Relaxed structures: PbAt2

In PbAt2, a fraction x of the At atoms was replaced by I. Every composition used one cell of 12 atoms with 8 of these sites, and the atoms and the lattice relaxed.

PbAt2 (Cmc21), relaxed in r2SCAN+rVV10 (our DFT code):
{"group": "Cmc2_1", "cell": {"a": 4.608, "b": 7.984, "c": 14.52}, "sites": [["At", "4a", 0, 0.0003, 0.6359], ["At", "4a", 0, 0.3334, 0.3642], ["Pb", "4a", 0, 0.3332, 0.9999]]}

PbAt2 (Cmc21), relaxed in rVV10 (our DFT code):
{"group": "Cmc2_1", "cell": {"a": 4.664, "b": 8.073, "c": 14.417}, "sites": [["At", "4a", 0, 0.1667, 0.6394], ["At", "4a", 0, 0.4998, 0.3605], ["Pb", "4a", 0, 0.1667, 0.0001]]}

PbAt2 (Cmc21), relaxed in BEEF-vdW (VASP):
{"group": "Cmc2_1", "cell": {"a": 4.775, "b": 8.263, "c": 15.627}, "sites": [["At", "4a", 0, 0.0002, 0.3735], ["At", "4a", 0, 0.3328, 0.1265], ["Pb", "4a", 0, 0.3338, 0.5]]}

PbAt2 (Cmc21), relaxed in LDA (CP2K):
{"group": "Cmc2_1", "cell": {"a": 4.506, "b": 7.802, "c": 14.179}, "sites": [["At", "4a", 0, 0.1664, 0.6377], ["At", "4a", 0, 0.4998, 0.3622], ["Pb", "4a", 0, 0.1669, 0.0001]]}

Pb4At7I (Cm), relaxed in rVV10 (our DFT code):
{"group": "Cm", "cell": {"a": 29.827, "b": 4.656, "c": 8.058, "beta": 105.67}, "sites": [["At", "2a", 0.0707, 0.5, 0.5717], ["At", "2a", 0.1794, 0.5, 0.3441], ["At", "2a", 0.18, 0, 0.8484], ["At", "2a", 0.3196, 0.5, 0.8182], ["At", "2a", 0.3202, 0, 0.321], ["At", "2a", 0.4306, 0, 0.7648], ["At", "2a", 0.4312, 0.5, 0.2638], ["I", "2a", 0.0675, 0, 0.0671], ["Pb", "2a", 0.0006, 0, 0.6679], ["Pb", "2a", 0.0012, 0.5, 0.1675], ["Pb", "2a", 0.249, 0, 0.5818], ["Pb", "2a", 0.2501, 0.5, 0.0836]]}

PbAtI (Cm), relaxed in rVV10 (our DFT code):
{"group": "Cm", "cell": {"a": 29.531, "b": 4.635, "c": 8.018, "beta": 105.75}, "sites": [["At", "2a", 0.0709, 0, 0.074], ["At", "2a", 0.1788, 0, 0.8418], ["At", "2a", 0.321, 0, 0.317], ["At", "2a", 0.4292, 0, 0.7639], ["I", "2a", 0.0674, 0.5, 0.5679], ["I", "2a", 0.1829, 0.5, 0.3503], ["I", "2a", 0.3174, 0.5, 0.8179], ["I", "2a", 0.4325, 0.5, 0.2673], ["Pb", "2a", 0, 0, 0.6683], ["Pb", "2a", 0.2494, 0.5, 0.0814], ["Pb", "2a", 0.2505, 0, 0.5822], ["Pb", "2a", 0.4999, 0, 0.1681]]}

PbAtI (Cm), relaxed in BEEF-vdW (VASP):
{"group": "Cm", "cell": {"a": 31.751, "b": 4.744, "c": 8.204, "beta": 104.95}, "sites": [["At", "2a", 0.0645, 0, 0.0612], ["At", "2a", 0.1849, 0, 0.5216], ["At", "2a", 0.3149, 0, 0.3187], ["At", "2a", 0.4355, 0, 0.1002], ["I", "2a", 0.0615, 0.5, 0.5592], ["I", "2a", 0.1889, 0.5, 0.0234], ["I", "2a", 0.3113, 0.5, 0.8127], ["I", "2a", 0.4385, 0.5, 0.6033], ["Pb", "2a", 0.0001, 0.5, 0.8304], ["Pb", "2a", 0.2497, 0.5, 0.4186], ["Pb", "2a", 0.2501, 0, 0.9195], ["Pb", "2a", 0.5, 0.5, 0.3314]]}

PbAtI (Cm), relaxed in LDA (CP2K):
{"group": "Cm", "cell": {"a": 29.032, "b": 4.474, "c": 7.737, "beta": 105.45}, "sites": [["At", "2a", 0.0701, 0, 0.0734], ["At", "2a", 0.1795, 0, 0.8426], ["At", "2a", 0.3203, 0, 0.3161], ["At", "2a", 0.43, 0, 0.7651], ["I", "2a", 0.0667, 0.5, 0.568], ["I", "2a", 0.1837, 0.5, 0.3503], ["I", "2a", 0.3166, 0.5, 0.8163], ["I", "2a", 0.4332, 0.5, 0.2683], ["Pb", "2a", 0.2495, 0.5, 0.0811], ["Pb", "2a", 0.2504, 0, 0.5815], ["Pb", "2a", 0.4999, 0, 0.1689], ["Pb", "2a", 0.5, 0.5, 0.6685]]}

Pb4AtI7 (Cm), relaxed in rVV10 (our DFT code):
{"group": "Cm", "cell": {"a": 29.195, "b": 4.613, "c": 7.986, "beta": 105.87}, "sites": [["At", "2a", 0.0708, 0, 0.0699], ["I", "2a", 0.0677, 0.5, 0.5681], ["I", "2a", 0.1819, 0, 0.517], ["I", "2a", 0.1824, 0.5, 0.014], ["I", "2a", 0.3183, 0, 0.3197], ["I", "2a", 0.3188, 0.5, 0.8178], ["I", "2a", 0.4304, 0.5, 0.596], ["I", "2a", 0.4309, 0, 0.0985], ["Pb", "2a", 0.25, 0.5, 0.4172], ["Pb", "2a", 0.2509, 0, 0.9173], ["Pb", "2a", 0.4987, 0, 0.8314], ["Pb", "2a", 0.4993, 0.5, 0.3331]]}

PbI2 (Cmc21), relaxed in r2SCAN+rVV10 (our DFT code):
{"group": "Cmc2_1", "cell": {"a": 4.559, "b": 7.897, "c": 14.136}, "sites": [["I", "4a", 0, 0.0001, 0.6331], ["I", "4a", 0, 0.3334, 0.3669], ["Pb", "4a", 0, 0.3333, 0]]}

PbI2 (Cmc21), relaxed in rVV10 (our DFT code):
{"group": "Cmc2_1", "cell": {"a": 4.602, "b": 7.969, "c": 14.016}, "sites": [["I", "4a", 0, 0.0001, 0.8628], ["I", "4a", 0, 0.3334, 0.1372], ["Pb", "4a", 0, 0.3333, 0.5]]}

PbI2 (Cmc21), relaxed in BEEF-vdW (VASP):
{"group": "Cmc2_1", "cell": {"a": 4.709, "b": 8.162, "c": 15.012}, "sites": [["I", "4a", 0, 0.0001, 0.1257], ["I", "4a", 0, 0.3335, 0.3743], ["Pb", "4a", 0, 0.3333, 0]]}
